Relaxed structures: In3Ga2PSb4

In In3Ga2PSb4, one Sb atom in 12 (site 1 of 4) was replaced by As or Sn. All runs used one cell of 30 atoms, in which the atoms and the lattice relaxed.

As substituting for Sb (site 1 of 4) in In3Ga2PSb4 (Imm2), 1 in 12, relaxed in r2SCAN:
30
Lattice="4.3996 4.3856 0 4.3996 -8.7712 0 -2.1998 -2.1928 -15.63" pbc="T T T"
In 2.2 -6.578 -15.415
In 2.218 -2.173 -15.445
In 2.182 2.173 -15.445
Sb 2.226 -8.799 -13.706
Sb 2.173 -4.358 -13.706
Sb 2.2 0 -13.671
Ga 4.4 -4.386 -12.262
Ga -0.002 -4.268 -12.155
Ga 0.002 -0.118 -12.155
Sb 4.419 -6.6 -10.76
Sb 4.38 -2.171 -10.76
As 0 -2.193 -10.727
Ga 2.2 -6.578 -9.277
Ga 2.114 -2.194 -9.346
Ga 2.285 2.194 -9.346
P 2.177 -4.373 -8.107
P 6.622 -4.398 -8.107
P 2.2 0 -8.131
In 4.4 -4.386 -6.719
In 0.015 0.011 -6.695
In 4.385 -0.011 -6.695
Sb 4.397 -6.568 -4.973
Sb 4.402 -2.203 -4.973
Sb 4.4 2.193 -4.97
In 6.594 -6.576 -3.256
In 2.205 -2.195 -3.256
In 6.599 -2.193 -3.26
Sb 2.214 -4.39 -1.527
Sb 6.585 -4.382 -1.527
Sb 2.2 0 -1.52

As substituting for Sb (site 1 of 4) in In3Ga2PSb4 (Imm2), 1 in 12, relaxed in PBEsol:
30
Lattice="4.381 4.366 0 4.3808 -8.7317 0 -2.1905 -2.183 -15.5465" pbc="T T T"
In 2.209 -2.161 -15.364
In 2.172 2.161 -15.364
In 2.19 -6.549 -15.332
Sb 2.219 -8.76 -13.634
Sb 2.162 -4.338 -13.634
Sb 2.19 0 -13.597
Ga 4.381 -4.366 -12.196
Ga -0.002 -4.248 -12.086
Ga 0.002 -0.118 -12.086
Sb 4.4 -6.57 -10.699
As 0 -2.183 -10.664
Sb 4.362 -2.162 -10.699
Ga 2.106 -2.184 -9.289
Ga 2.275 2.184 -9.289
Ga 2.19 -6.549 -9.221
P 2.168 -4.353 -8.065
P 6.593 -4.379 -8.065
P 2.19 0 -8.088
In 4.381 -4.366 -6.691
In 0.015 0.011 -6.664
In 4.366 -0.011 -6.664
Sb 4.379 -6.537 -4.949
Sb 4.383 -2.194 -4.949
Sb 4.381 2.183 -4.946
In 6.566 -6.547 -3.241
In 2.196 -2.185 -3.241
In 6.571 -2.183 -3.246
Sb 2.206 -4.37 -1.52
Sb 6.555 -4.361 -1.52
Sb 2.19 0 -1.513

Sn substituting for Sb (site 1 of 4) in In3Ga2PSb4 (Imm2), 1 in 12, relaxed in r2SCAN:
30
Lattice="4.4236 4.3885 0 4.4215 -8.7748 0 -2.2118 -2.1942 -15.7795" pbc="T T T"
In 2.21 -6.581 -15.636
In 6.636 -6.573 -15.604
In 2.208 -2.201 -15.604
Sb 2.218 -8.756 -13.856
Sb 2.203 -4.406 -13.856
Sb 2.211 0 -13.86
Ga 4.422 -4.387 -12.358
Ga -0.007 -4.363 -12.338
Ga 0.006 -0.024 -12.338
Sb 4.426 -6.583 -10.851
Sn 0 -2.194 -10.851
Sb 4.419 -2.191 -10.851
Ga 2.21 -6.581 -9.359
Ga 2.177 -2.192 -9.38
Ga 2.246 2.192 -9.38
P 2.222 -4.4 -8.141
P 6.623 -4.374 -8.141
P 2.211 0 -8.138
In -0.002 -0.001 -6.76
In 4.424 0.002 -6.76
In 4.422 -4.387 -6.741
Sb 4.429 -6.586 -4.999
Sb 4.416 -2.188 -4.999
Sb 4.423 2.195 -5.008
In 2.204 -2.187 -3.299
In 6.634 -2.193 -3.306
In 2.219 2.188 -3.299
Sb 2.2 -4.387 -1.553
Sb 6.644 -4.387 -1.553
Sb 2.211 0 -1.543

Sn substituting for Sb (site 1 of 4) in In3Ga2PSb4 (Imm2), 1 in 12, relaxed in PBEsol:
30
Lattice="4.4021 4.3672 0 4.3996 -8.7318 0 -2.2011 -2.1836 -15.6987" pbc="T T T"
In 2.199 -6.549 -15.561
In 6.604 -6.539 -15.522
In 2.197 -2.192 -15.522
Sb 2.208 -8.711 -13.786
Sb 2.191 -4.388 -13.786
Sb 2.201 0 -13.79
Ga 4.4 -4.365 -12.293
Ga -0.008 -4.344 -12.274
Ga 0.007 -0.023 -12.274
Sb 4.406 -6.551 -10.791
Sn 0 -2.183 -10.793
Sb 4.395 -2.18 -10.791
Ga 2.199 -6.549 -9.306
Ga 2.166 -2.182 -9.322
Ga 2.236 2.183 -9.322
P 2.211 -4.377 -8.102
P 6.59 -4.354 -8.102
P 2.201 0 -8.099
In 4.4 -4.365 -6.71
In -0.002 -0.001 -6.73
In 4.403 0.002 -6.73
Sb 4.408 -6.555 -4.976
Sb 4.393 -2.176 -4.976
Sb 4.402 2.184 -4.985
In 2.192 -2.176 -3.283
In 6.601 -2.182 -3.292
In 2.21 2.176 -3.283
Sb 2.187 -4.365 -1.547
Sb 6.614 -4.366 -1.547
Sb 2.201 0 -1.535
